Computed properties of Ba4ZrSn3O12 (Im-3m)

This crystal was derived from BaTiO3 (Amm2) by relaxing it anew from a structure of space group R3m, then replacing 75% of the Ti by Sn in an ordered pattern, then replacing Ti by Zr.

PBE: plane-wave DFT (VASP), gave the structure
SevenNet-0: machine-learned potential, relaxed for itself

Computing times, on virtual CPUs of a shared server
Method | k-points | One run
PBE (VASP) | 6×6×6 | 5.3 min on 2 CPUs
SevenNet-0 | n/a | under 1 s on 1 CPU
One run is the wall time to compute the 20-atom cell from scratch, at fixed geometry with those k-points, plus any analysis of its bands, orbitals and charges, which differs between methods.

{"space_group": "Im-3m (No. 229)", "abc_angstrom": [8.397, 8.397, 8.397], "angles": [90, 90, 90], "sites": [["O", "12e", 0, 0, 0.2508], ["O", "12d", 0, 0.25, 0.5], ["Sn", "6b", 0, 0, 0.5], ["Zr", "2a", 0, 0, 0], ["Ba", "8c", 0.25, 0.25, 0.25]]}

Zr has 6 O at 2.11 Å; Sn has 6 O at 2.09 to 2.10 Å.

Property | PBE | SevenNet-0
Band gap (eV) | 2.15 | n/a
Formation energy (eV/atom) | −2.469 | −2.506
Volume per atom (Å³) | 14.80 | 14.86
Bulk modulus (GPa) | n/a | 142

In PBE the gap is indirect; the valence edge is mainly O p; the conduction edge is mainly Sn s and O p.

At 0 K, SevenNet-0 finds no imaginary vibration at the zone centre.